Monoclinic Ir2Co5Ni from first principles

The starting structure is that of Co (Fm-3m), with 1/8 of the Co replaced by Ni and 1/4 of the Co replaced by Ir in one ordered arrangement.

VASP relaxed the cell in PBEsol, with PBE PAW potentials (Co, Ni, Ir), a 450 eV cutoff, Gaussian smearing of 0.1 eV. That geometry also served for all-electron LDA (FLEUR). A copy was also relaxed with the machine-learned potential MACE-MPA-0.

Computing times, on virtual CPUs of a shared server
Method | k-points | One run
PBEsol (VASP) | 9×9×9 | not given
LDA (FLEUR) | 9×9×9 | 15 min on 8 CPUs
MACE-MPA-0 | n/a | under 1 s on 1 CPU
One run is the wall time to compute the 8-atom cell from scratch, at fixed geometry with those k-points, plus any analysis of its bands, orbitals and charges, which differs between methods.

The density of states is a broadened average over interpolated bands, and can be 20% or more from the value at the Fermi level itself. Bulk Ir2Co5Ni was computed with parallel spins. At its relaxed geometry under PBEsol, one antiparallel start ends about 85 meV per magnetic atom higher, and no other order was tried. The k-mesh alone can make changes of about 3% in the density of states, so its trend here is hardly resolved.

Property | PBEsol | MACE-MPA-0 | LDA
Formation energy (eV/atom) | 0.041 | 0.043 | n/a
Spin moment per atom (μB) | 1.10 | n/a | 0.96
Volume per atom (Å³) | 11.47 | 12.06 | n/a
Bulk modulus (GPa) | n/a | 237 | n/a
Density of states at E_F (states/eV per atom) | 1.27 | n/a | 1.40

It has no band gap in PBEsol, and the states at the Fermi level are mainly Co d and Ir d.

At 0 K, MACE-MPA-0 finds no imaginary vibration in a supercell of 64 atoms. In PBEsol it is unstable against its elements.

data_Ir2Co5Ni
_symmetry_space_group_name_H-M 'C2/m'
_symmetry_Int_Tables_number 12
_cell_length_a 8.702
_cell_length_b 5.125
_cell_length_c 4.348
_cell_angle_alpha 90
_cell_angle_beta 108.79
_cell_angle_gamma 90
loop_
_atom_site_label
_atom_site_fract_x
_atom_site_fract_y
_atom_site_fract_z
Co1 0.25 0.25 0
Co2 0.2497 0 0.4975
Co3 0 0 0
Ni1 0 0.5 0
Ir1 0 0.2494 0.5